Computed properties of La2PdCu (P4/mmm)

La2PdCu was derived from La2AgCu (P4/mmm) by replacing Ag by Pd.

Method
The geometry is from r2SCAN (our DFT code, 500 eV cutoff) under symmetry constraints. Values from the hybrid HSE06 (our DFT code) follow a separate relaxation.

Computing times, on virtual CPUs of a shared AMD EPYC server
Method | k-points | One run
r2SCAN (our DFT code) | 11×11×6 | 36 s on 1 CPU
r2SCAN+SOC (our DFT code) | 11×11×6 | 1.8 min on 2 CPUs
HSE06 (our DFT code) | 9×9×5 | 35 s on 4 CPUs
One run is the wall time to compute the 4-atom cell from scratch, at fixed geometry with those k-points, plus any analysis of its bands, orbitals and charges, which differs between methods.

A machine-learned potential finds that this structure, once disturbed, distorts and gains at least 65 meV per atom. The plasma energy is the unscreened one, from the bands' slopes on the Fermi surface, which was sampled on a fine grid of its own, and not on the k-mesh. It is not the plasmon's energy, which is shifted by transitions between bands. Among metals that have been measured, Drude fits to optical data mostly come within 10% of such values for simple and noble metals. They are up to about 40% lower for transition metals and their compounds, and lower still for strongly correlated ones. The mean over directions is a root mean square. The product ρλ of resistivity and mean free path follows from the Fermi surface alone, which was sampled on a fine grid of its own, and not on the k-mesh. It assumes one mean free path λ for all electrons, and gives neither ρ nor λ by itself. The smaller it is, the less resistivity a thin film's or wire's surfaces add. As a guide to real films it is rough: among metals that have been measured, fits to resistivity against thickness match it for some, and are larger for most, at times tenfold. The mean over directions is a harmonic one. HSE06 tends to make a metal's bands too wide and its moments too large, so a GGA is often nearer to measurement.

Structure
data_La2PdCu
_symmetry_space_group_name_H-M 'P4/mmm'
_symmetry_Int_Tables_number 123
_cell_length_a 3.679
_cell_length_b 3.679
_cell_length_c 7.23
_cell_angle_alpha 90
_cell_angle_beta 90
_cell_angle_gamma 90
loop_
_atom_site_label
_atom_site_fract_x
_atom_site_fract_y
_atom_site_fract_z
Cu1 0.5 0.5 0
Pd1 0.5 0.5 0.5
La1 0 0 0.2479

Properties
Formation energy (eV/atom): r2SCAN gives −0.440, HSE06 gives −0.506
Volume per atom (Å³): r2SCAN gives 24.47, HSE06 gives 24.91
Drude plasma energy (mean over directions), in eV: r2SCAN gives 4.82
Resistivity times mean free path, ρλ (mean over directions), in 10⁻¹⁶ Ω m²: r2SCAN gives 11.4

It has no band gap in r2SCAN, and the states at the Fermi level are mainly La d. It has none in HSE06 either. LDA in the program GPAW has no result, as it didn't converge within the allowed steps.

Stability
At 0 K, r2SCAN finds no imaginary vibration at the zone centre, though the machine-learned potential PET-OMat-S finds it unstable, with imaginary vibration in a supercell of 16 atoms (down to 26i cm⁻¹).